La2YMg (Pmmm)

La2YMg was built from La2YSc (Pmmm) by replacing Sc by Mg.

Method
Our DFT code relaxed the cell in r2SCAN, with our DFT code's soft PAW datasets, plane waves to 500 eV, Gaussian smearing of 0.1 eV. A copy was also relaxed with PBEsol (our DFT code).

Computing times, on virtual CPUs of a shared AMD EPYC server
Method | k-points | One run
r2SCAN (our DFT code) | 10×8×5 | 44 s on 1 CPU
PBEsol (our DFT code) | 10×8×5 | 29 s on 1 CPU
r2SCAN+SOC (our DFT code) | 10×8×5 | 1.7 min on 1 CPU
MS0 (VASP) | 10×8×5 | not given
HSE06 (VASP) | 8×8×4 | not given
One run is the wall time to compute the 4-atom cell from scratch, at fixed geometry with those k-points, plus any analysis of its bands, orbitals and charges, which differs between methods. HSE06 (VASP) takes its exact exchange from every second k-point along each axis.

The plasma energy is the unscreened one, from the bands' slopes on the Fermi surface, which was sampled on a fine grid of its own, and not on the k-mesh. It is not the plasmon's energy, which is shifted by transitions between bands. Among metals that have been measured, Drude fits to optical data mostly come within 10% of such values for simple and noble metals. They are up to about 40% lower for transition metals and their compounds, and lower still for strongly correlated ones. The mean over directions is a root mean square. The product ρλ of resistivity and mean free path follows from the Fermi surface alone, which was sampled on a fine grid of its own, and not on the k-mesh. It assumes one mean free path λ for all electrons, and gives neither ρ nor λ by itself. The smaller it is, the less resistivity a thin film's or wire's surfaces add. As a guide to real films it is rough: among metals that have been measured, fits to resistivity against thickness match it for some, and are larger for most, at times tenfold. The mean over directions is a harmonic one.

Structure
The crystal is orthorhombic, Pmmm (No. 47), with a = 3.775 Å, b = 4.847 Å, c = 7.277 Å. Its sites are Mg 1h (1/2, 1/2, 1/2); Y 1f (1/2, 1/2, 0); La 2q (0, 0, 0.261).

Properties
Formation energy (eV/atom): r2SCAN gives −0.007, PBEsol gives 0.007
Volume per atom (Å³): r2SCAN gives 33.29, PBEsol gives 31.22
Drude plasma energy (mean over directions), in eV: r2SCAN gives 3.13, PBEsol gives 3.23
Resistivity times mean free path, ρλ (mean over directions), in 10⁻¹⁶ Ω m²: r2SCAN gives 17.8, PBEsol gives 17.9

It has no band gap in r2SCAN, and the states at the Fermi level are mainly La d and Y d. It has none in HSE06 either. The hybrid HSE06 in our DFT code has no result, as it relaxes the parent to another structure. The machine-learned potential PET-OMAD-S has no result, as it relaxes the parent to another structure.